Crystal record: Cs2Na3Br5 (C2/m)

Cs2Na3Br5 was built from Cs2Li3Br5 (C2/m) by replacing Li by Na.

How was it computed?
We optimised the atoms and lattice with plane-wave HSE06 in VASP, keeping the symmetry. For comparison we relaxed it with r2SCAN (VASP) and the machine-learned potential PET-OMat-S+D3(BJ).

Computing times, on virtual CPUs of a shared Intel Xeon server
Method | k-points | One run
HSE06 (VASP) | 3×3×3 | 6.4 min on 16 CPUs
r2SCAN (VASP) | 6×6×6 | 4.8 min on 8 CPUs
PET-OMat-S+D3(BJ) | n/a | under 1 s on 1 CPU
One run is the wall time to compute the 10-atom cell from scratch, at fixed geometry with those k-points, plus any analysis of its bands, orbitals and charges, which differs between methods. Semilocal runs correct the energies, forces and stresses of HSE06 (VASP) for a coarse k-mesh, and a single run's time leaves them out.

An atom moved by 0.9 Å as the cell relaxed, so its bonds may not be those that it was built with. The cell's proportions changed by 27% as it relaxed. The formation energy's elemental references include the Br2 molecule. The HSE06 k-mesh is coarse, which can put its gap about 0.1 eV off.

Where are the atoms?
data_Cs2Na3Br5
_symmetry_space_group_name_H-M 'C2/m'
_symmetry_Int_Tables_number 12
_cell_length_a 16.127
_cell_length_b 4.691
_cell_length_c 11.529
_cell_angle_alpha 90
_cell_angle_beta 124.72
_cell_angle_gamma 90
loop_
_atom_site_label
_atom_site_fract_x
_atom_site_fract_y
_atom_site_fract_z
Na1 0 0 0
Na2 0.6149 0 0.3759
Br1 0 0.5 0.5
Br2 0.1885 0 0.3169
Br3 0.4227 0 0.089
Cs1 0.1739 0 0.7673

What does the calculation predict?
Band gap (eV): HSE06 gives 5.13, r2SCAN gives 4.66
Formation energy (eV/atom): HSE06 gives −1.816, r2SCAN gives −1.967, PET-OMat-S+D3(BJ) gives −1.884
Volume per atom (Å³): HSE06 gives 35.85, r2SCAN gives 35.10, PET-OMat-S+D3(BJ) gives 34.43
Bulk modulus (GPa): PET-OMat-S+D3(BJ) gives 16

In HSE06 the gap is direct; the valence edge is mainly Br p; the conduction edge is mainly Br s and Na s.

What is known of its stability?
At 0 K, PET-OMat-S+D3(BJ) finds no imaginary vibration in a supercell of 40 atoms.